Relaxed structures: MoNiSi

Films of MoNiSi were cut with (001), (010) or (100) faces. Each has the bulk's composition, and bare surfaces. Indices refer to the conventional cell of the ordered crystal (Pnma). The in-plane lattice was held at the bulk's, and all atoms relaxed.

MoNiSi (Pnma), relaxed in r2SCAN+SOC:
{"group": "Pnma", "cell": {"a": 6.009, "b": 3.583, "c": 6.998}, "sites": [["Mo", "4c", 0.0213, 0.25, 0.83], ["Ni", "4c", 0.1513, 0.25, 0.4341], ["Si", "4c", 0.222, 0.75, 0.6224]]}

The (001) surface of MoNiSi (Pnma), 10.4 Å film, relaxed in r2SCAN:
18
Lattice="6.0085 0 0 0 3.5829 0 0 0 22.3446" pbc="T T F"
Si 4.81 0.896 6.567
Mo 2.924 2.687 6.723
Ni 0.916 0.896 7.285
Ni 5.134 2.687 8.105
Si 1.336 2.687 8.598
Mo 3.257 0.896 8.711
Mo 0.133 0.896 9.954
Si 4.37 2.687 10.319
Ni 2.136 2.687 10.731
Ni 3.872 0.896 11.614
Si 1.638 0.896 12.026
Mo 5.876 2.687 12.391
Mo 2.751 2.687 13.633
Si 4.672 0.896 13.746
Ni 0.875 0.896 14.239
Ni 5.093 2.687 15.059
Mo 3.085 0.896 15.621
Si 1.198 2.687 15.778

The (001) surface of MoNiSi (Pnma), 10.4 Å film, relaxed in PBEsol:
18
Lattice="5.9661 0 0 0 3.5958 0 0 0 22.3446" pbc="T T F"
Si 4.77 0.899 6.589
Mo 2.9 2.697 6.75
Ni 0.92 0.899 7.298
Ni 5.092 2.697 8.119
Si 1.329 2.697 8.616
Mo 3.235 0.899 8.727
Mo 0.13 0.899 9.954
Si 4.344 2.697 10.321
Ni 2.116 2.697 10.738
Ni 3.85 0.899 11.606
Si 1.622 0.899 12.023
Mo 5.836 2.697 12.39
Mo 2.731 2.697 13.617
Si 4.637 0.899 13.729
Ni 0.874 0.899 14.225
Ni 5.046 2.697 15.046
Mo 3.066 0.899 15.594
Si 1.196 2.697 15.755

The (001) surface of MoNiSi (Pnma), 10.4 Å film, relaxed in r2SCAN+SOC:
18
Lattice="6.0084 0 0 0 3.583 0 0 0 22.3446" pbc="T T F"
Si 4.808 0.896 6.567
Mo 2.923 2.687 6.722
Ni 0.914 0.896 7.285
Ni 5.134 2.687 8.104
Si 1.336 2.687 8.598
Mo 3.257 0.896 8.712
Mo 0.133 0.896 9.954
Si 4.371 2.687 10.318
Ni 2.136 2.687 10.731
Ni 3.872 0.896 11.613
Si 1.638 0.896 12.027
Mo 5.875 2.687 12.391
Mo 2.752 2.687 13.632
Si 4.672 0.896 13.747
Ni 0.875 0.896 14.241
Ni 5.094 2.687 15.059
Mo 3.085 0.896 15.623
Si 1.201 2.687 15.778

The (010) surface of MoNiSi (Pnma), 9.0 Å film, relaxed in r2SCAN:
30
Lattice="6.9964 0 0 0 6.0085 0 0 0 20.1916" pbc="T T F"
Si 0.729 1.713 6.364
Si 2.769 4.717 6.364
Ni 2.962 0.912 6.627
Ni 0.536 3.916 6.627
Mo 5.827 0.113 6.763
Mo 4.668 3.117 6.763
Mo 2.382 2.899 8.166
Mo 1.116 5.903 8.166
Si 4.397 1.29 8.339
Si 6.098 4.294 8.339
Ni 6.601 2.1 8.368
Ni 3.894 5.104 8.368
Mo 5.839 0.143 10.096
Ni 3.048 0.895 10.096
Si 0.951 1.64 10.096
Mo 4.656 3.148 10.096
Ni 0.45 3.899 10.096
Si 2.547 4.644 10.096
Ni 6.601 2.1 11.823
Ni 3.894 5.104 11.823
Si 4.397 1.29 11.853
Si 6.098 4.294 11.853
Mo 2.382 2.899 12.026
Mo 1.116 5.903 12.026
Mo 5.827 0.113 13.428
Mo 4.668 3.117 13.428
Ni 2.962 0.912 13.565
Ni 0.536 3.916 13.565
Si 0.729 1.713 13.827
Si 2.769 4.717 13.827

The (010) surface of MoNiSi (Pnma), 9.0 Å film, relaxed in PBEsol:
30
Lattice="6.9604 0 0 0 5.9661 0 0 0 20.1916" pbc="T T F"
Si 0.698 1.689 6.357
Si 2.782 4.672 6.357
Ni 2.954 0.922 6.593
Ni 0.526 3.905 6.593
Mo 5.741 0.111 6.745
Mo 4.699 3.094 6.745
Mo 2.331 2.88 8.163
Mo 1.149 5.863 8.163
Si 4.343 1.298 8.336
Si 6.098 4.281 8.336
Ni 6.559 2.073 8.365
Ni 3.881 5.056 8.365
Mo 5.794 0.139 10.096
Ni 3.029 0.883 10.096
Si 0.941 1.619 10.096
Mo 4.646 3.122 10.096
Ni 0.451 3.866 10.096
Si 2.539 4.602 10.096
Ni 6.559 2.073 11.827
Ni 3.881 5.056 11.827
Si 4.343 1.298 11.855
Si 6.098 4.281 11.855
Mo 2.331 2.88 12.029
Mo 1.149 5.863 12.029
Mo 5.741 0.111 13.446
Mo 4.699 3.094 13.446
Ni 2.954 0.922 13.599
Ni 0.526 3.905 13.599
Si 0.698 1.689 13.835
Si 2.782 4.672 13.835

The (010) surface of MoNiSi (Pnma), 9.0 Å film, relaxed in r2SCAN+SOC:
30
Lattice="6.9976 0 0 0 6.0084 0 0 0 20.1916" pbc="T T F"
Si 0.727 1.711 6.364
Si 2.772 4.715 6.364
Ni 2.963 0.913 6.624
Ni 0.535 3.917 6.624
Mo 5.822 0.113 6.762
Mo 4.674 3.118 6.762
Mo 2.379 2.899 8.165
Mo 1.12 5.904 8.165
Si 4.394 1.292 8.338
Si 6.102 4.296 8.338
Ni 6.601 2.099 8.369
Ni 3.895 5.103 8.369
Mo 5.838 0.144 10.096
Ni 3.048 0.894 10.096
Si 0.951 1.639 10.096
Mo 4.658 3.148 10.096
Ni 0.451 3.898 10.096
Si 2.548 4.643 10.096
Ni 6.601 2.099 11.823
Ni 3.895 5.103 11.823
Si 4.394 1.292 11.853
Si 6.102 4.296 11.853
Mo 2.379 2.899 12.026
Mo 1.12 5.904 12.026
Mo 5.822 0.113 13.429
Mo 4.674 3.118 13.429
Ni 2.963 0.913 13.567
Ni 0.535 3.917 13.567
Si 0.727 1.711 13.828
Si 2.772 4.715 13.828

The (100) surface of MoNiSi (Pnma), 8.9 Å film, relaxed in r2SCAN+SOC:
18
Lattice="3.583 0 0 0 6.9976 0 0 0 21.6269" pbc="T T F"
Si 0.896 0.983 6.522
Ni 2.687 6.783 6.928
Mo 2.687 2.462 7.699
Mo 0.896 4.637 7.986
Ni 0.896 0.479 8.758
Si 2.687 6.104 9.066
Si 0.896 2.627 9.494
Ni 2.687 3.975 9.914
Mo 2.687 1.169 10.699
Mo 0.896 5.828 10.928
Ni 0.896 3.023 11.713
Si 2.687 4.371 12.133
Si 0.896 0.893 12.561
Ni 2.687 6.519 12.868
Mo 2.687 2.361 13.641
Mo 0.896 4.536 13.928
Ni 0.896 0.215 14.698
Si 2.687 6.015 15.105
